Relaxed structures: Li2TiF6

Hydrostatic pressure was applied to Li2TiF6. The atoms and the lattice relaxed at each pressure.

Li2TiF6 (P42/mnm), relaxed in PBEsol (VASP):
{"group": "P4_2/mnm", "cell": {"a": 4.635, "c": 8.909}, "sites": [["F", "4f", 0.2129, 0.7871, 0.5], ["F", "8j", 0.1943, 0.8057, 0.1544], ["Li", "4e", 0, 0, 0.3383], ["Ti", "2a", 0, 0, 0]]}

Li2TiF6 (P42/mnm), at 3 GPa, relaxed in PBEsol (VASP):
{"group": "P4_2/mnm", "cell": {"a": 4.562, "c": 8.76}, "sites": [["F", "4f", 0.2099, 0.7901, 0.5], ["F", "8j", 0.1964, 0.8036, 0.1569], ["Li", "4e", 0, 0, 0.3375], ["Ti", "2a", 0, 0, 0]]}

Li2TiF6 (P42/mnm), at 6 GPa, relaxed in PBEsol (VASP):
{"group": "P4_2/mnm", "cell": {"a": 4.505, "c": 8.642}, "sites": [["F", "4f", 0.2077, 0.7923, 0.5], ["F", "8j", 0.1981, 0.8019, 0.1588], ["Li", "4e", 0, 0, 0.3369], ["Ti", "2a", 0, 0, 0]]}

Li2TiF6 (P42/mnm), at 9 GPa, relaxed in PBEsol (VASP):
{"group": "P4_2/mnm", "cell": {"a": 4.457, "c": 8.546}, "sites": [["F", "4f", 0.2058, 0.7942, 0.5], ["F", "8j", 0.1994, 0.8006, 0.1603], ["Li", "4e", 0, 0, 0.3364], ["Ti", "2a", 0, 0, 0]]}
